Relaxed structures: SiH8

In SiH8 at 1 GPa, every Si atom was replaced by Ge or Sn. Each began in the structure of SiH8, and the atoms and the lattice relaxed at 1 GPa within its symmetry.

SiH8 (I-4m2), at 1 GPa, relaxed in rev-vdW-DF2 (Quantum ESPRESSO) (doubtful: two programs disagree under rev-vdW-DF2):
{"group": "I-4m2", "cell": {"a": 5.076, "c": 7.029}, "sites": [["H", "4e", 0, 0, 0.4457], ["H", "4f", 0, 0.5, 0.1956], ["H", "8i", 0, 0.2405, 0.8776], ["Si", "2a", 0, 0, 0]]}

SiH8 (I-4m2), at 1 GPa, relaxed in LDA (GPAW):
{"group": "I-4m2", "cell": {"a": 4.675, "c": 6.456}, "sites": [["H", "4e", 0, 0, 0.4401], ["H", "4f", 0, 0.5, 0.1897], ["H", "8i", 0, 0.2623, 0.8664], ["Si", "2a", 0, 0, 0]]}

SiH8 (I-4m2), at 1 GPa, relaxed in vdW-DF (SIESTA):
{"group": "I-4m2", "cell": {"a": 5.256, "c": 7.272}, "sites": [["H", "4e", 0, 0, 0.4472], ["H", "4f", 0, 0.5, 0.1972], ["H", "8i", 0, 0.2338, 0.8808], ["Si", "2a", 0, 0, 0]]}

GeH8 (I-4m2), at 1 GPa, relaxed in HSE06+D3 (VASP) (doubtful: two programs disagree under rev-vdW-DF2):
{"group": "I-4m2", "cell": {"a": 5.11, "c": 7.113}, "sites": [["Ge", "2a", 0, 0, 0], ["H", "4e", 0, 0, 0.4477], ["H", "4f", 0, 0.5, 0.1976], ["H", "8i", 0, 0.2434, 0.8766]]}

GeH8 (I-4m2), at 1 GPa, relaxed in rev-vdW-DF2 (Quantum ESPRESSO) (doubtful: two programs disagree under rev-vdW-DF2):
{"group": "I-4m2", "cell": {"a": 5.109, "c": 7.098}, "sites": [["Ge", "2a", 0, 0, 0], ["H", "4e", 0, 0, 0.4462], ["H", "4f", 0, 0.5, 0.1962], ["H", "8i", 0, 0.2452, 0.8755]]}

GeH8 (I-4m2), at 1 GPa, relaxed in r2SCAN+D3(BJ) (VASP) (doubtful: two programs disagree under rev-vdW-DF2):
{"group": "I-4m2", "cell": {"a": 4.991, "c": 6.965}, "sites": [["Ge", "2a", 0, 0, 0], ["H", "4e", 0, 0, 0.4467], ["H", "4f", 0, 0.5, 0.1966], ["H", "8i", 0, 0.249, 0.8742]]}

GeH8 (I-4m2), at 1 GPa, relaxed in LDA (GPAW):
{"group": "I-4m2", "cell": {"a": 4.727, "c": 6.541}, "sites": [["Ge", "2a", 0, 0, 0], ["H", "4e", 0, 0, 0.4409], ["H", "4f", 0, 0.5, 0.1907], ["H", "8i", 0, 0.2678, 0.8638]]}

GeH8 (I-4m2), at 1 GPa, relaxed in vdW-DF (SIESTA):
{"group": "I-4m2", "cell": {"a": 5.302, "c": 7.338}, "sites": [["Ge", "2a", 0, 0, 0], ["H", "4e", 0, 0, 0.4476], ["H", "4f", 0, 0.5, 0.1978], ["H", "8i", 0, 0.2394, 0.8779]]}

SnH8 (I-4m2), at 1 GPa, relaxed in HSE06+D3 (VASP) (doubtful: two programs disagree under rev-vdW-DF2):
{"group": "I-4m2", "cell": {"a": 5.315, "c": 7.373}, "sites": [["H", "4e", 0, 0, 0.4495], ["H", "4f", 0, 0.5, 0.1994], ["H", "8i", 0, 0.2618, 0.8671], ["Sn", "2a", 0, 0, 0]]}

SnH8 (I-4m2), at 1 GPa, relaxed in rev-vdW-DF2 (Quantum ESPRESSO) (doubtful: two programs disagree under rev-vdW-DF2):
{"group": "I-4m2", "cell": {"a": 5.34, "c": 7.384}, "sites": [["H", "4e", 0, 0, 0.4483], ["H", "4f", 0, 0.5, 0.1982], ["H", "8i", 0, 0.2631, 0.8659], ["Sn", "2a", 0, 0, 0]]}

SnH8 (I-4m2), at 1 GPa, relaxed in r2SCAN+D3(BJ) (VASP) (doubtful: two programs disagree under rev-vdW-DF2):
{"group": "I-4m2", "cell": {"a": 5.216, "c": 7.244}, "sites": [["H", "4e", 0, 0, 0.4487], ["H", "4f", 0, 0.5, 0.1986], ["H", "8i", 0, 0.267, 0.8646], ["Sn", "2a", 0, 0, 0]]}

SnH8 (I-4m2), at 1 GPa, relaxed in LDA (GPAW):
{"group": "I-4m2", "cell": {"a": 4.929, "c": 6.795}, "sites": [["H", "4e", 0, 0, 0.443], ["H", "4f", 0, 0.5, 0.1928], ["H", "8i", 0, 0.2841, 0.855], ["Sn", "2a", 0, 0, 0]]}

SnH8 (I-4m2), at 1 GPa, relaxed in vdW-DF (SIESTA):
{"group": "I-4m2", "cell": {"a": 5.537, "c": 7.664}, "sites": [["H", "4e", 0, 0, 0.4498], ["H", "4f", 0, 0.5, 0.1998], ["H", "8i", 0, 0.2561, 0.8695], ["Sn", "2a", 0, 0, 0]]}
